Relaxed structures: ZrTiO4

In ZrTiO4, every Ti atom was replaced by Si, Nb or Hf. Each began in the structure of ZrTiO4, and the atoms and the lattice relaxed within its symmetry.

ZrSiO4 (P21/m), relaxed in PBEsol (Quantum ESPRESSO):
{"group": "P2_1/m", "cell": {"a": 5.354, "b": 3.584, "c": 6.845, "beta": 101.54}, "sites": [["O", "2e", 0.0725, 0.25, 0.3576], ["O", "2e", 0.2036, 0.25, 0.967], ["O", "2e", 0.3527, 0.75, 0.2232], ["O", "2e", 0.4018, 0.75, 0.6544], ["Si", "2e", 0.2921, 0.25, 0.2111], ["Zr", "2e", 0.233, 0.25, 0.6916]]}

ZrHfO4 (P21/m), relaxed in PBEsol (Quantum ESPRESSO):
{"group": "P2_1/m", "cell": {"a": 5.786, "b": 3.446, "c": 7.36, "beta": 109.73}, "sites": [["Hf", "2e", 0.0303, 0.25, 0.8017], ["O", "2e", 0.09, 0.75, 0.6721], ["O", "2e", 0.1628, 0.25, 0.0999], ["O", "2e", 0.3349, 0.75, 0.3983], ["O", "2e", 0.4056, 0.25, 0.8294], ["Zr", "2e", 0.467, 0.75, 0.6987]]}

ZrNbO4 (P21/m), held on the lattice of ZrTiO4, relaxed in PBEsol (Quantum ESPRESSO):
{"group": "P2_1/m", "cell": {"a": 6.172, "b": 3.62, "c": 6.685, "beta": 114.31}, "sites": [["Nb", "2e", 0.2879, 0.25, 0.2463], ["O", "2e", 0.0577, 0.25, 0.3907], ["O", "2e", 0.1007, 0.25, 0.9412], ["O", "2e", 0.4091, 0.75, 0.8218], ["O", "2e", 0.4238, 0.75, 0.3507], ["Zr", "2e", 0.2368, 0.25, 0.7224]]}
